Magnetic moments of NaV3NbO9 (Pmn21)

The starting structure is that of KTi3NbO9 (Pmn21), with Ti replaced by V, and K replaced by Na.

Method
VASP relaxed the atoms and the lattice in PBE+U, with PBE PAW potentials (O, Na_pv, V_pv, Nb_pv), a 520 eV cutoff, Gaussian smearing of 0.05 eV, U = 3.25 eV on V d and 6×4×2 k-points along the computed cell's own vectors. r2SCAN was run once at that geometry, with no U, from the same starting spins. The spins are collinear and spin–orbit coupling is left out, so no moment has an orbital part. An atom's moment is the part within a sphere round it, so the atoms' moments needn't add up to the cell's. In a test, such moments on V to Ni lay typically 0.2 to 0.4 μB from measured ordered moments. In a test, a search of spin orders like the one below ended with antiparallel spins for three in four known antiferromagnets, and with parallel ones for seven in eight ferromagnets.

Computing times, on virtual CPUs of a shared Intel Xeon server
Method | k-points | Work | Runs | Total CPU time
PBE+U (VASP) | 6×4×2 | 1 cell of 28 atoms, relaxed | 8 | 6.3 h
r2SCAN (VASP) | 6×4×2 | 1 cell of 28 atoms, fixed geometry | 1 | 2.2 h
A total includes any relaxation, mostly from another method's geometry, and further runs for band edges, spin states, other properties or references, whose cells and meshes can differ.

The atoms moved far, or the cell changed much in shape, as it relaxed. So its bonds may not be those of the starting structure. The PBE+U formation energy is against the pure elements, each relaxed by the same method but with no U on V. It includes the fitted corrections of Wang et al. (2021) that the Materials Project uses: −0.687 eV for each O and −1.700 eV for each V. In a test on known compounds, such values lay typically 0.05 eV per atom from measured enthalpies, and over 0.18 in one case of ten. It doesn't show whether the crystal is stable against other compounds.

Structure
The crystal is orthorhombic (Pmn21). Its 28-atom cell in JSON:
{"lattice_angstrom": [[3.8597, 0.0, 0.0], [0.0, 6.3575, 0.0], [0.0, 0.0, 14.99]], "species": ["O", "O", "O", "O", "O", "O", "O", "O", "O", "O", "O", "O", "O", "O", "O", "O", "O", "O", "Na", "Na", "V", "V", "V", "V", "V", "V", "Nb", "Nb"], "fractional": [[0.0, 0.6375, 0.9941], [0.0, 0.6442, 0.5106], [0.5, 0.3558, 0.0106], [0.5, 0.3625, 0.4941], [0.0, 0.8366, 0.247], [0.5, 0.1634, 0.747], [0.0, 0.074, 0.4153], [0.0, 0.0573, 0.0863], [0.5, 0.9427, 0.5863], [0.5, 0.926, 0.9153], [0.0, 0.4686, 0.3489], [0.0, 0.4682, 0.1526], [0.5, 0.5318, 0.6526], [0.5, 0.5314, 0.8489], [0.0, 0.2292, 0.9055], [0.0, 0.2422, 0.5954], [0.5, 0.7578, 0.0954], [0.5, 0.7708, 0.4055], [0.5, 0.3677, 0.2485], [0.0, 0.6323, 0.7485], [0.0, 0.3157, 0.4677], [0.0, 0.3003, 0.0398], [0.5, 0.6997, 0.5398], [0.5, 0.6843, 0.9677], [0.0, 0.7413, 0.1216], [0.5, 0.2587, 0.6216], [0.0, 0.7664, 0.3667], [0.5, 0.2336, 0.8667]]}

Spin moments in μB, in the same order of atoms:
PBE+U: −0.01 0.00 0.00 −0.01 −0.02 −0.02 −0.07 −0.10 −0.10 −0.07 −0.01 −0.07 −0.07 −0.01 0.00 −0.03 −0.03 0.00 0.00 0.00 1.05 1.05 1.05 1.05 1.06 1.06 0.05 0.05
r2SCAN: 0.00 0.01 0.01 0.00 −0.02 −0.02 −0.08 −0.12 −0.12 −0.08 −0.01 −0.09 −0.09 −0.01 0.00 −0.02 −0.02 0.00 0.00 0.00 1.03 1.01 1.01 1.03 1.08 1.08 0.08 0.08

Results
Net spin moment of the 28-atom cell: PBE+U gives 6.00 μB, r2SCAN gives 6.00 μB
Formation energy: PBE+U gives −2.582 eV/atom
Volume: PBE+U gives 13.14 Å³ per atom

In PBE+U the state given has parallel spins, and a gap at the computed k-points. Its spins started with sizes of 3 μB on V and 0.6 μB on Nb. The crystal was first relaxed from a start with parallel spins, and two other patterns of signs were then tried at that geometry. The first state is the one given. The nearest other had antiparallel spins that cancel, and lay within 1 meV per atom of V of it, above or below. So small a difference leaves the true order open. The relaxation kept the symmetry of the atoms and their starting spins. Any distortions of under 0.02 Å were then averaged out.